AlVSe2S2 (Pm)

AlVSe2S2 was derived from AlVSe4 (P2/m; itself made from PtSe2 by substitution) by making a 1 + 1 superlattice of Se and S (100) planes ({0001} on the underlying hexagonal axes).

We optimised the atoms and lattice with plane-wave PBE+D3(BJ) in VASP, keeping the symmetry. We then ran r2SCAN (GPAW) on the result.

Computing times, on virtual CPUs of a shared server
Method | k-points | One run
PBE+D3(BJ) (VASP) | 11×7×6 | not given
r2SCAN (GPAW) | 11×7×6 | 3.7 min on 8 CPUs
One run is the wall time to compute the 6-atom cell from scratch, at fixed geometry with those k-points, plus any analysis of its bands, orbitals and charges, which differs between methods.

The density of states is a broadened average over interpolated bands, and can be 20% or more from the value at the Fermi level itself. The formation energy's elemental references include the S8 molecule. Bulk AlVSe2S2 (1 + 1 superlattice) was computed with parallel spins. At its relaxed geometry under PBE+D3(BJ), one antiparallel start ends within 15 meV per magnetic atom, so the true order is left open.

The crystal is monoclinic (Pm). Its primitive cell in POSCAR format:
AlVSe2S2
1.0
-3.2869 0 0
0 0.0384 -5.7623
0 -6.0174 0.0184
Al V S Se
1 1 2 2
Direct
0.5 0.9892 0.5056
0 0.9737 0.9882
0.5 0.7609 0.1678
0 0.7563 0.6694
0 0.2565 0.3227
0.5 0.2634 0.8463

Property | PBE+D3(BJ) | r2SCAN
Formation energy (eV/atom) | −0.749 | n/a
Spin moment per atom (μB) | 0.04 | 0.08
Volume per atom (Å³) | 18.99 | n/a
Density of states within 0.4 eV of E_F (states/eV per atom) | 0.46 | 0.37

It has no band gap in PBE+D3(BJ), and the states at the Fermi level are mainly V d.